Be2Pb5S4Se3 (R3m)

This crystal was derived from Mg2Pb5S4Se3 (R3m; itself made from PbS by substitution) by replacing Mg by Be.

Method
Structure relaxed by PBEsol in our DFT code. Relaxed separately: the machine-learned potential PET-OMat-S.

Computing times, on virtual CPUs of a shared AMD EPYC server
Method | k-points | One run
PBEsol (our DFT code) | 7×7×7 | 2.1 min on 1 CPU
HSE06 (VASP) | 4×4×4 | not given
PET-OMat-S | n/a | under 1 s on 1 CPU
One run is the wall time to compute the 14-atom cell from scratch, at fixed geometry with those k-points, plus any analysis of its bands, orbitals and charges, which differs between methods.

A machine-learned potential finds that this structure, once disturbed, distorts and gains at least 132 meV per atom. The formation energy's elemental references include the S8 molecule.

Structure
The crystal is trigonal (R3m). Its primitive cell in fractional coordinates:
a, b, c = 3.903, 3.903, 24.881 Å; α, β, γ = 94.5°, 94.5°, 60°
Be 0.9946 0.9946 0.9839
Be 0.8548 0.8548 0.5645
S 0.9301 0.9301 0.7902
S 0.2125 0.2125 0.6376
S 0.7903 0.7903 0.3708
S 0.3521 0.3521 0.0564
Se 0.6512 0.6512 0.9536
Se 0.5115 0.5115 0.5345
Se 0.0709 0.0709 0.2126
Pb 0.2847 0.2847 0.8542
Pb 0.5675 0.5675 0.7025
Pb 0.145 0.145 0.4349
Pb 0.4277 0.4277 0.283
Pb 0.7071 0.7071 0.1213

Be has 3 Se at 2.37 Å.

Stability
At 0 K, PET-OMat-S finds a vibration that is very soft or unstable.

Properties
Formation energy (eV/atom): PBEsol gives −0.404, PET-OMat-S gives −0.408
Volume per atom (Å³): PBEsol gives 23.34, PET-OMat-S gives 26.81

It has no band gap in PBEsol. r2SCAN in our DFT code has no result, as it relaxes the crystal to another structure. The hybrid HSE06 in our DFT code has no result, as it relaxes the crystal to another structure.